Relaxed structures: NbFe4Co

In NbFe4Co, every Fe atom was replaced by V, Mn, Ni or Mo. Each began in the structure of NbFe4Co, and the atoms and the lattice relaxed within its symmetry.

NbFe4Co (F-43m), spin-polarized, relaxed in GAM (VASP) (doubtful):
{"group": "F-43m", "cell": {"a": 6.797}, "sites": [["Co", "4c", 0.25, 0.25, 0.25], ["Fe", "16e", 0.1248, 0.1248, 0.6248], ["Nb", "4a", 0, 0, 0]]}

NbFe4Co (F-43m), spin-polarized, relaxed in r2SCAN (our DFT code) (doubtful):
{"group": "F-43m", "cell": {"a": 6.71}, "sites": [["Co", "4c", 0.25, 0.25, 0.25], ["Fe", "16e", 0.1249, 0.1249, 0.6249], ["Nb", "4a", 0, 0, 0]]}

NbFe4Co (F-43m), spin-polarized, relaxed in HSE06 (our DFT code) (doubtful):
{"group": "F-43m", "cell": {"a": 6.882}, "sites": [["Co", "4c", 0.25, 0.25, 0.25], ["Fe", "16e", 0.1257, 0.1257, 0.6257], ["Nb", "4a", 0, 0, 0]]}

NbV4Co (F-43m), spin-polarized, relaxed in GAM (VASP) (doubtful):
{"group": "F-43m", "cell": {"a": 7.013}, "sites": [["Co", "4c", 0.25, 0.25, 0.25], ["Nb", "4a", 0, 0, 0], ["V", "16e", 0.126, 0.126, 0.626]]}

NbV4Co (F-43m), spin-polarized, relaxed in HSE06 (our DFT code) (doubtful):
{"group": "F-43m", "cell": {"a": 6.966}, "sites": [["Co", "4c", 0.25, 0.25, 0.25], ["Nb", "4a", 0, 0, 0], ["V", "16e", 0.1269, 0.1269, 0.6269]]}

NbMn4Co (F-43m), spin-polarized, relaxed in GAM (VASP) (doubtful):
{"group": "F-43m", "cell": {"a": 6.845}, "sites": [["Co", "4c", 0.25, 0.25, 0.25], ["Mn", "16e", 0.1248, 0.1248, 0.6248], ["Nb", "4a", 0, 0, 0]]}

NbMn4Co (F-43m), spin-polarized, relaxed in r2SCAN (our DFT code) (doubtful):
{"group": "F-43m", "cell": {"a": 6.776}, "sites": [["Co", "4c", 0.25, 0.25, 0.25], ["Mn", "16e", 0.1246, 0.1246, 0.6246], ["Nb", "4a", 0, 0, 0]]}

NbNi4Co (F-43m), spin-polarized, relaxed in PBEsol (our DFT code):
{"group": "F-43m", "cell": {"a": 6.516}, "sites": [["Co", "4c", 0.25, 0.25, 0.25], ["Nb", "4a", 0, 0, 0], ["Ni", "16e", 0.1242, 0.1242, 0.6242]]}

NbNi4Co (F-43m), spin-polarized, relaxed in GAM (VASP):
{"group": "F-43m", "cell": {"a": 6.622}, "sites": [["Co", "4c", 0.25, 0.25, 0.25], ["Nb", "4a", 0, 0, 0], ["Ni", "16e", 0.1244, 0.1244, 0.6244]]}

NbNi4Co (F-43m), spin-polarized, relaxed in HSE06 (our DFT code) (doubtful):
{"group": "F-43m", "cell": {"a": 6.594}, "sites": [["Co", "4c", 0.25, 0.25, 0.25], ["Nb", "4a", 0, 0, 0], ["Ni", "16e", 0.1242, 0.1242, 0.6242]]}

NbMo4Co (F-43m), spin-polarized, not the ground state, relaxed in GAM (VASP) (doubtful):
{"group": "F-43m", "cell": {"a": 7.342}, "sites": [["Co", "4c", 0.25, 0.25, 0.25], ["Mo", "16e", 0.1248, 0.1248, 0.6248], ["Nb", "4a", 0, 0, 0]]}

NbMo4Co (F-43m), spin-polarized, not the ground state, relaxed in r2SCAN (our DFT code) (doubtful):
{"group": "F-43m", "cell": {"a": 7.322}, "sites": [["Co", "4c", 0.25, 0.25, 0.25], ["Mo", "16e", 0.1245, 0.1245, 0.6245], ["Nb", "4a", 0, 0, 0]]}

NbMo4Co (F-43m), spin-polarized, not the ground state, relaxed in HSE06 (our DFT code) (doubtful):
{"group": "F-43m", "cell": {"a": 7.322}, "sites": [["Co", "4c", 0.25, 0.25, 0.25], ["Mo", "16e", 0.1242, 0.1242, 0.6242], ["Nb", "4a", 0, 0, 0]]}

NbMo4Co (F-43m), held on the lattice of NbFe4Co, relaxed in PBEsol (our DFT code):
{"group": "F-43m", "cell": {"a": 6.557}, "sites": [["Co", "4c", 0.25, 0.25, 0.25], ["Mo", "16e", 0.1254, 0.1254, 0.6254], ["Nb", "4a", 0, 0, 0]]}

NbMo4Co (F-43m), held on the lattice of NbFe4Co, relaxed in GAM (VASP):
{"group": "F-43m", "cell": {"a": 6.797}, "sites": [["Co", "4c", 0.25, 0.25, 0.25], ["Mo", "16e", 0.1255, 0.1255, 0.6255], ["Nb", "4a", 0, 0, 0]]}

NbMo4Co (F-43m), held on the lattice of NbFe4Co, relaxed in r2SCAN (our DFT code):
{"group": "F-43m", "cell": {"a": 6.71}, "sites": [["Co", "4c", 0.25, 0.25, 0.25], ["Mo", "16e", 0.1255, 0.1255, 0.6255], ["Nb", "4a", 0, 0, 0]]}

NbMo4Co (F-43m), held on the lattice of NbFe4Co, relaxed in HSE06 (our DFT code):
{"group": "F-43m", "cell": {"a": 6.882}, "sites": [["Co", "4c", 0.25, 0.25, 0.25], ["Mo", "16e", 0.126, 0.126, 0.626], ["Nb", "4a", 0, 0, 0]]}
